Relaxed structures: Ga4P3As

A uniaxial stress strained Ga4P3As along [100]. Positive strain is tensile. Indices refer to the conventional cell of the ordered crystal (Amm2). On the cubic axes of the simpler crystal in which P and As aren't told apart, [100] is of the type <110>. The atoms and the rest of the lattice relaxed, so that the only stress is the imposed one.

Ga4P3As (Amm2), relaxed in PBEsol (our DFT code):
{"group": "Amm2", "cell": {"a": 3.886, "b": 7.769, "c": 10.976}, "sites": [["As", "2a", 0, 0, 0.8748], ["Ga", "2b", 0.5, 0, 0.0048], ["Ga", "2b", 0.5, 0, 0.4996], ["Ga", "4d", 0, 0.245, 0.2478], ["P", "2a", 0, 0, 0.3751], ["P", "4e", 0.5, 0.2497, 0.625]]}

Ga4P3As (Amm2), +0.75% uniaxial strain along [100], relaxed in PBEsol (our DFT code):
{"group": "Amm2", "cell": {"a": 3.915, "b": 7.768, "c": 10.94}, "sites": [["As", "2a", 0, 0, 0.8751], ["Ga", "2b", 0.5, 0, 0.0045], ["Ga", "2b", 0.5, 0, 0.4994], ["Ga", "4d", 0, 0.245, 0.2475], ["P", "2a", 0, 0, 0.3753], ["P", "4e", 0.5, 0.2497, 0.6253]]}

Ga4P3As (Amm2), +0.75% uniaxial strain along [100], relaxed in LDA (VASP):
{"group": "Amm2", "cell": {"a": 3.884, "b": 7.706, "c": 10.851}, "sites": [["As", "2a", 0, 0, 0.8751], ["Ga", "2b", 0.5, 0, 0.0045], ["Ga", "2b", 0.5, 0, 0.4994], ["Ga", "4d", 0, 0.245, 0.2475], ["P", "2a", 0, 0, 0.3753], ["P", "4e", 0.5, 0.2497, 0.6253]]}

Ga4P3As (Amm2), +1.5% uniaxial strain along [100], relaxed in PBEsol (our DFT code):
{"group": "Amm2", "cell": {"a": 3.944, "b": 7.767, "c": 10.904}, "sites": [["As", "2a", 0, 0, 0.8754], ["Ga", "2b", 0.5, 0, 0.0042], ["Ga", "2b", 0.5, 0, 0.4992], ["Ga", "4d", 0, 0.245, 0.2473], ["P", "2a", 0, 0, 0.3756], ["P", "4e", 0.5, 0.2497, 0.6256]]}

Ga4P3As (Amm2), +1.5% uniaxial strain along [100], relaxed in LDA (VASP):
{"group": "Amm2", "cell": {"a": 3.913, "b": 7.705, "c": 10.815}, "sites": [["As", "2a", 0, 0, 0.8754], ["Ga", "2b", 0.5, 0, 0.0043], ["Ga", "2b", 0.5, 0, 0.4991], ["Ga", "4d", 0, 0.245, 0.2472], ["P", "2a", 0, 0, 0.3756], ["P", "4e", 0.5, 0.2497, 0.6256]]}

Ga4P3As (Amm2), +2.25% uniaxial strain along [100], relaxed in PBEsol (our DFT code):
{"group": "Amm2", "cell": {"a": 3.974, "b": 7.766, "c": 10.867}, "sites": [["As", "2a", 0, 0, 0.8757], ["Ga", "2b", 0.5, 0, 0.004], ["Ga", "2b", 0.5, 0, 0.499], ["Ga", "4d", 0, 0.245, 0.247], ["P", "2a", 0, 0, 0.3758], ["P", "4e", 0.5, 0.2497, 0.6258]]}

Ga4P3As (Amm2), +2.25% uniaxial strain along [100], relaxed in LDA (VASP):
{"group": "Amm2", "cell": {"a": 3.942, "b": 7.704, "c": 10.778}, "sites": [["As", "2a", 0, 0, 0.8757], ["Ga", "2b", 0.5, 0, 0.004], ["Ga", "2b", 0.5, 0, 0.4989], ["Ga", "4d", 0, 0.2451, 0.247], ["P", "2a", 0, 0, 0.3758], ["P", "4e", 0.5, 0.2497, 0.6258]]}

Ga4P3As (Amm2), +2.25% uniaxial strain along [100], relaxed in r2SCAN (our DFT code):
{"group": "Amm2", "cell": {"a": 3.981, "b": 7.783, "c": 10.898}, "sites": [["As", "2a", 0, 0, 0.8757], ["Ga", "2b", 0.5, 0, 0.0038], ["Ga", "2b", 0.5, 0, 0.4991], ["Ga", "4d", 0, 0.2452, 0.2472], ["P", "2a", 0, 0, 0.3757], ["P", "4e", 0.5, 0.2499, 0.6257]]}

Ga4P3As (Amm2), +2.25% uniaxial strain along [100], other dimensions held, relaxed in PBEsol (our DFT code):
{"group": "Amm2", "cell": {"a": 3.974, "b": 7.769, "c": 10.976}, "sites": [["As", "2a", 0, 0, 0.8757], ["Ga", "2b", 0.5, 0, 0.004], ["Ga", "2b", 0.5, 0, 0.499], ["Ga", "4d", 0, 0.2451, 0.2471], ["P", "2a", 0, 0, 0.3757], ["P", "4e", 0.5, 0.2498, 0.6258]]}

Ga4P3As (Amm2), +2.25% uniaxial strain along [100], other dimensions held, relaxed in LDA (VASP):
{"group": "Amm2", "cell": {"a": 3.942, "b": 7.706, "c": 10.886}, "sites": [["As", "2a", 0, 0, 0.8758], ["Ga", "2b", 0.5, 0, 0.0041], ["Ga", "2b", 0.5, 0, 0.4989], ["Ga", "4d", 0, 0.2451, 0.2471], ["P", "2a", 0, 0, 0.3756], ["P", "4e", 0.5, 0.2497, 0.6258]]}
